Relaxed structures: MgY

Films of MgY with (110) faces were cut to different thicknesses. Each has the bulk's composition, and bare surfaces. The in-plane lattice was held at the bulk's, and all atoms relaxed.

MgY (Pm-3m), relaxed in LDA (CP2K):
{"group": "Pm-3m", "cell": {"a": 3.73}, "sites": [["Mg", "1b", 0.5, 0.5, 0.5], ["Y", "1a", 0, 0, 0]]}

The (110) surface of MgY (Pm-3m), 8.1 Å film, relaxed in PBE (GPAW):
6
Lattice="3.7987 0 0 0 5.3722 0 0 0 18.3751" pbc="T T F"
Mg 1.899 0 6.502
Y 0 2.686 6.621
Y 0 0 9.188
Mg 1.899 2.686 9.188
Y 0 2.686 11.754
Mg 1.899 0 11.873

The (110) surface of MgY (Pm-3m), 8.1 Å film, relaxed in LDA (CP2K):
6
Lattice="3.7299 0 0 0 5.2749 0 0 0 18.3751" pbc="T T F"
Mg 1.865 0 6.58
Y 0 2.637 6.679
Y 0 0 9.188
Mg 1.865 2.637 9.188
Y 0 2.637 11.696
Mg 1.865 0 11.796

The (110) surface of MgY (Pm-3m), 10.8 Å film, relaxed in PBE (GPAW):
8
Lattice="3.7987 0 0 0 5.3722 0 0 0 21.0627" pbc="T T F"
Mg 1.899 0 6.379
Y 0 2.686 6.741
Y 0 0 9.074
Mg 1.899 2.686 9.338
Mg 1.899 0 11.724
Y 0 2.686 11.989
Y 0 0 14.322
Mg 1.899 2.686 14.684

The (110) surface of MgY (Pm-3m), 10.8 Å film, relaxed in LDA (CP2K):
8
Lattice="3.7299 0 0 0 5.2749 0 0 0 21.0627" pbc="T T F"
Mg 1.865 0 6.268
Y 0 2.637 6.876
Y 0 0 8.971
Mg 1.865 2.637 9.466
Mg 1.865 0 11.597
Y 0 2.637 12.092
Y 0 0 14.186
Mg 1.865 2.637 14.795

The (110) surface of MgY (Pm-3m), 13.4 Å film, relaxed in PBE (GPAW):
10
Lattice="3.7987 0 0 0 5.3722 0 0 0 23.7502" pbc="T T F"
Mg 1.899 0 6.427
Y 0 2.686 6.67
Y 0 0 9.118
Mg 1.899 2.686 9.254
Mg 1.899 0 11.875
Y 0 2.686 11.875
Mg 1.899 2.686 14.497
Y 0 0 14.632
Y 0 2.686 17.08
Mg 1.899 0 17.323

The (110) surface of MgY (Pm-3m), 13.4 Å film, relaxed in LDA (CP2K):
10
Lattice="3.7299 0 0 0 5.2749 0 0 0 23.7502" pbc="T T F"
Mg 1.865 0 6.463
Y 0 2.637 6.782
Y 0 0 9.14
Mg 1.865 2.637 9.312
Mg 1.865 0 11.875
Y 0 2.637 11.875
Mg 1.865 2.637 14.439
Y 0 0 14.61
Y 0 2.637 16.968
Mg 1.865 0 17.287

The (110) surface of MgY (Pm-3m), 16.1 Å film, relaxed in PBE (GPAW):
12
Lattice="3.7987 0 0 0 5.3722 0 0 0 26.4378" pbc="T T F"
Mg 1.899 0 6.423
Y 0 2.686 6.689
Y 0 0 9.116
Mg 1.899 2.686 9.283
Mg 1.899 0 11.816
Y 0 2.686 11.906
Y 0 0 14.531
Mg 1.899 2.686 14.622
Mg 1.899 0 17.155
Y 0 2.686 17.322
Y 0 0 19.748
Mg 1.899 2.686 20.015

The (110) surface of MgY (Pm-3m), 16.1 Å film, relaxed in PBEsol (VASP):
12
Lattice="3.7578 0 0 0 5.3143 0 0 0 26.4378" pbc="T T F"
Mg 1.879 0 6.484
Y 0 2.657 6.784
Y 0 0 9.15
Mg 1.879 2.657 9.344
Mg 1.879 0 11.82
Y 0 2.657 11.934
Y 0 0 14.504
Mg 1.879 2.657 14.618
Mg 1.879 0 17.094
Y 0 2.657 17.288
Y 0 0 19.653
Mg 1.879 2.657 19.954

The (110) surface of MgY (Pm-3m), 16.1 Å film, relaxed in LDA (CP2K):
12
Lattice="3.7299 0 0 0 5.2749 0 0 0 26.4378" pbc="T T F"
Mg 1.865 0 6.431
Y 0 2.637 6.879
Y 0 0 9.119
Mg 1.865 2.637 9.436
Mg 1.865 0 11.786
Y 0 2.637 11.989
Y 0 0 14.448
Mg 1.865 2.637 14.652
Mg 1.865 0 17.002
Y 0 2.637 17.319
Y 0 0 19.559
Mg 1.865 2.637 20.007
